Relaxed structures: AlBSb2

In a sheet of AlBSb2, every Sb atom was replaced by P or As. Each began in the structure of AlBSb2, and the atoms and the in-plane lattice relaxed within its symmetry.

A sheet of AlBSb2, unstable to distortion according to a learned potential, relaxed in PBEsol (Quantum ESPRESSO):
4
Lattice="-3.9789 0 0 0 -7.1661 0 0 0 13" pbc="T T F"
Sb -1.989 -5.726 6.5
B -1.989 -3.577 6.5
Sb 0 -2.595 6.5
Al 0 -0.045 6.5
